Relaxed structures: Ti3Al2

In Ti3Al2, one Ti atom in 21 (next to 6 Al and 8 Ti) was replaced by V or Ta. All runs used one cell of 35 atoms, in which the atoms and the lattice relaxed.

Ti3Al2 (R-3m), spin-polarized, relaxed in PBEsol:
{"group": "R-3m", "cell": {"a": 4.461, "c": 13.993}, "sites": [["Al", "6c", 0, 0, 0.4058], ["Ti", "3a", 0, 0, 0], ["Ti", "6c", 0, 0, 0.2024]]}

Ti3Al2 (R-3m), spin-polarized, relaxed in r2SCAN+rVV10:
{"group": "R-3m", "cell": {"a": 4.473, "c": 14.203}, "sites": [["Al", "6c", 0, 0, 0.4057], ["Ti", "3a", 0, 0, 0], ["Ti", "6c", 0, 0, 0.2006]]}

V substituting for Ti (next to 6 Al and 8 Ti) in Ti3Al2 (R-3m), 1 in 21, spin-polarized, relaxed in r2SCAN (doubtful):
{"group": "R-3", "cell": {"a": 11.855, "c": 14.181}, "sites": [["Al", "6c", 0, 0, 0.4057], ["Al", "18f", 0.0466, 0.2343, 0.0686], ["Al", "18f", 0.0477, 0.2376, 0.2586], ["Ti", "6c", 0, 0, 0.1969], ["Ti", "18f", 0.0452, 0.2378, 0.4653], ["Ti", "18f", 0.0455, 0.2357, 0.6665], ["Ti", "18f", 0.0475, 0.2387, 0.8669], ["V", "3a", 0, 0, 0]]}

V substituting for Ti (next to 6 Al and 8 Ti) in Ti3Al2 (R-3m), 1 in 21, spin-polarized, relaxed in PBEsol:
{"group": "R-3", "cell": {"a": 11.79, "c": 13.932}, "sites": [["Al", "6c", 0, 0, 0.4052], ["Al", "18f", 0.0455, 0.2316, 0.0695], ["Al", "18f", 0.0496, 0.2387, 0.2589], ["Ti", "6c", 0, 0, 0.1983], ["Ti", "18f", 0.0427, 0.2368, 0.4631], ["Ti", "18f", 0.0472, 0.2373, 0.6666], ["Ti", "18f", 0.0474, 0.2399, 0.8684], ["V", "3a", 0, 0, 0]]}

V substituting for Ti (next to 6 Al and 8 Ti) in Ti3Al2 (R-3m), 1 in 21, spin-polarized, relaxed in r2SCAN+rVV10 (doubtful: the run may have ended in a false, metastable or unconverged electronic or spin state):
{"group": "R-3", "cell": {"a": 11.83, "c": 14.118}, "sites": [["Al", "6c", 0, 0, 0.4044], ["Al", "18f", 0.0464, 0.814, 0.0698], ["Al", "18f", 0.049, 0.8116, 0.2592], ["Ti", "6c", 0, 0, 0.1945], ["Ti", "18f", 0.0439, 0.8066, 0.465], ["Ti", "18f", 0.047, 0.809, 0.6663], ["Ti", "18f", 0.0481, 0.8074, 0.8672], ["V", "3a", 0, 0, 0]]}

Ta substituting for Ti (next to 6 Al and 8 Ti) in Ti3Al2 (R-3m), 1 in 21, spin-polarized, relaxed in r2SCAN:
{"group": "R-3", "cell": {"a": 11.861, "c": 14.22}, "sites": [["Al", "6c", 0, 0, 0.4071], ["Al", "18f", 0.0462, 0.8073, 0.2605], ["Al", "18f", 0.0484, 0.8077, 0.0718], ["Ta", "3a", 0, 0, 0], ["Ti", "6c", 0, 0, 0.2022], ["Ti", "18f", 0.0453, 0.8111, 0.6669], ["Ti", "18f", 0.0476, 0.8112, 0.8676], ["Ti", "18f", 0.0486, 0.8097, 0.4663]]}

Ta substituting for Ti (next to 6 Al and 8 Ti) in Ti3Al2 (R-3m), 1 in 21, spin-polarized, relaxed in PBEsol:
{"group": "R-3", "cell": {"a": 11.813, "c": 13.972}, "sites": [["Al", "6c", 0, 0, 0.4071], ["Al", "18f", 0.0436, 0.2373, 0.2602], ["Al", "18f", 0.0495, 0.2427, 0.0716], ["Ta", "3a", 0, 0, 0], ["Ti", "6c", 0, 0, 0.204], ["Ti", "18f", 0.0435, 0.2338, 0.667], ["Ti", "18f", 0.0475, 0.2351, 0.8692], ["Ti", "18f", 0.0511, 0.2398, 0.4644]]}

Ta substituting for Ti (next to 6 Al and 8 Ti) in Ti3Al2 (R-3m), 1 in 21, spin-polarized, relaxed in r2SCAN+rVV10:
{"group": "R-3", "cell": {"a": 11.839, "c": 14.187}, "sites": [["Al", "6c", 0, 0, 0.4071], ["Al", "18f", 0.046, 0.2388, 0.2606], ["Al", "18f", 0.0485, 0.2409, 0.0717], ["Ta", "3a", 0, 0, 0], ["Ti", "6c", 0, 0, 0.2023], ["Ti", "18f", 0.0452, 0.2342, 0.6669], ["Ti", "18f", 0.0476, 0.2363, 0.8676], ["Ti", "18f", 0.0488, 0.239, 0.4664]]}
